Computed properties of TiWSi2O8 (Imm2)

TiWSi2O8 was modelled from SiO2 (P42/mnm) by replacing 50% of the Si by W in an ordered pattern, then making a 1 + 1 superlattice of W and Ti (001) planes.

r2SCAN: meta-GGA DFT (VASP), gave the structure
PBEsol: plane-wave DFT (VASP), relaxed for itself
PBEsol+SOC: plane-wave DFT (VASP), at the r2SCAN geometry

Computing times, on virtual CPUs of a shared Intel Xeon server
Method | k-points | One run
r2SCAN (VASP) | 7×7×7 | not given
r2SCAN (GPAW) | 7×7×7 | 11 min on 8 CPUs
PBEsol (VASP) | 7×7×7 | not given
PBEsol+SOC (VASP) | 7×7×7 | not given
MS1 (VASP) | 7×7×7 | not given
rSCAN (VASP) | 7×7×7 | not given
HSE06 (VASP) | 4×4×4 | not given
PBEsol+DMFT (w2dynamics) | 8×8×8 | not given
One run is the wall time to compute the 12-atom cell from scratch, at fixed geometry with those k-points, plus any analysis of its bands, orbitals and charges, which differs between methods. DMFT's k-points and times are for primitive cells, which can have fewer atoms, and one run covers its bands and all the iterations of its loop.

A machine-learned potential finds that this structure, once disturbed, distorts and gains at least 9 meV per atom. r2SCAN tends to overstate a metal's moments. r2SCAN often misses the gap of magnetic compounds like this one. The density of states is a broadened average over interpolated bands, and can be 20% or more from the value at the Fermi level itself. The spins were started parallel, and another order may lie lower.

Orthorhombic, Imm2 (No. 44), with a = 6.131 Å, b = 6.177 Å, c = 5.911 Å
O 4c (0.307, 0, 0.967), 4c (0.305, 0, 0.524), 4d (0, 0.194, 0.721), 4d (0, 0.196, 0.276)
Ti 2a (0, 0, 0.018)
Si 2a (0, 0, 0.502), 2b (0, 1/2, 0.254)
W 2b (1/2, 0, 0.250)

Property | Method and value
Formation energy (eV/atom) | r2SCAN gives −2.669, PBEsol gives −2.562
Spin moment per atom (μB) | r2SCAN gives 0.03, PBEsol gives 0.03, PBEsol+SOC gives 0.03
Volume per atom (Å³) | r2SCAN gives 9.33, PBEsol gives 9.31
Density of states within 0.4 eV of E_F (states/eV per atom) | r2SCAN gives 0.29, PBEsol gives 0.34, PBEsol+SOC gives 0.34

It has no band gap in r2SCAN, and the states at the Fermi level are mainly W d and Ti d. In GPAW, r2SCAN gives a density of states within 0.4 eV of E_F of 0.24 states/eV per atom. Dynamical mean-field theory (PBEsol+DMFT in w2dynamics; U = 4.6 eV and J = 0.57 eV on Ti d; a static U of 8 eV on O p) describes the paramagnet at 600 K. Such results depend on U and J, and some true Mott insulators stay metals. The paramagnet is a semimetal, or has a gap too narrow to survive at this temperature. It has unscreened d moments of up to 0.9 μB.

At 0 K, the machine-learned potential PET-OMat-S finds it unstable, with imaginary vibration at the zone centre (down to 163i cm⁻¹).